Relaxed structures: HfCoNiSi2

The amount of Au in HfCoNiSi2 was varied, by putting it in place of one Co atom in cells of 45 and 25 atoms. In each cell the atoms and the lattice relaxed.

Au substituting for Co in HfCoNiSi2 (I-4m2), 11.1% Au, spin-polarized, relaxed in PBEsol (VASP):
{"group": "I-4m2", "cell": {"a": 11.123, "c": 9.678}, "sites": [["Au", "2a", 0, 0, 0], ["Co", "8g", 0.166, 0.166, 0.5], ["Co", "8i", 0, 0.3361, 0.9967], ["Hf", "2d", 0, 0.5, 0.75], ["Hf", "8h", 0.1669, 0.3331, 0.25], ["Hf", "8i", 0, 0.1683, 0.7429], ["Ni", "2b", 0, 0, 0.5], ["Ni", "8g", 0.1683, 0.1683, 0], ["Ni", "8i", 0, 0.3333, 0.5013], ["Si", "4f", 0, 0.5, 0.1305], ["Si", "8i", 0, 0.1667, 0.3717], ["Si", "8i", 0, 0.1795, 0.1366], ["Si", "16j", 0.167, 0.3328, 0.8691]]}

Au substituting for Co in HfCoNiSi2 (I-4m2), 20% Au, spin-polarized, relaxed in PBEsol (VASP):
{"group": "I-4", "cell": {"a": 8.324, "c": 9.718}, "sites": [["Au", "2a", 0, 0, 0], ["Co", "8g", 0.0986, 0.7017, 0.5034], ["Hf", "2c", 0, 0.5, 0.25], ["Hf", "8g", 0.0983, 0.2012, 0.7449], ["Ni", "2b", 0, 0, 0.5], ["Ni", "8g", 0.1002, 0.6976, 0.9986], ["Si", "4f", 0, 0.5, 0.6311], ["Si", "8g", 0.0994, 0.2009, 0.3715], ["Si", "8g", 0.107, 0.2153, 0.1369]]}
